Relaxed structures: PdNiIn3

Films of PdNiIn3 with (11-20) faces were cut to different thicknesses. Each has the bulk's composition, and bare surfaces. The in-plane lattice was held at the bulk's, and all atoms relaxed.

The (11-20) surface of PdNiIn3 (P3m1), 4.4 Å film, relaxed in PBEsol (Quantum ESPRESSO):
10
Lattice="5.4194 0 0 0 7.6786 0 0 0 15.2196" pbc="T T F"
In 0.059 1.344 6.262
In 3.478 3.855 6.495
In 1.906 6.322 6.485
Pd 4.639 6.361 6.588
Ni 0.758 3.875 6.766
Ni 0.758 0.036 8.453
Pd 4.639 2.521 8.631
In 3.478 0.015 8.725
In 1.906 2.482 8.735
In 0.059 5.183 8.957

The (11-20) surface of PdNiIn3 (P3m1), 6.7 Å film, relaxed in PBEsol (Quantum ESPRESSO):
15
Lattice="5.4194 0 0 0 7.6786 0 0 0 17.4391" pbc="T T F"
In 0.106 1.315 6.365
In 3.496 3.848 6.435
In 1.884 6.344 6.402
Pd 4.613 6.42 6.594
Ni 0.777 3.821 6.652
Ni 0.717 0.07 8.72
In 1.908 2.544 8.72
Pd 4.608 2.507 8.72
In 0.13 5.142 8.72
In 3.401 7.67 8.72
Ni 0.777 3.821 10.787
Pd 4.613 6.42 10.845
In 3.496 3.848 11.004
In 1.884 6.344 11.037
In 0.106 1.315 11.075

The (11-20) surface of PdNiIn3 (P3m1), 8.9 Å film, relaxed in PBEsol (Quantum ESPRESSO):
20
Lattice="5.4194 0 0 0 7.6786 0 0 0 19.6587" pbc="T T F"
In 0.103 1.319 6.357
In 3.512 3.849 6.409
In 1.889 6.32 6.408
Pd 4.633 6.409 6.592
Ni 0.77 3.829 6.651
Ni 0.742 0.033 8.707
In 3.424 0 8.673
In 1.896 2.565 8.68
Pd 4.591 2.545 8.754
In 0.118 5.125 8.751
In 0.118 1.285 10.908
Pd 4.591 6.385 10.905
In 3.424 3.839 10.986
Ni 0.742 3.872 10.951
In 1.896 6.404 10.979
Ni 0.77 7.668 13.008
Pd 4.633 2.57 13.067
In 3.512 0.01 13.25
In 1.889 2.481 13.25
In 0.103 5.159 13.302
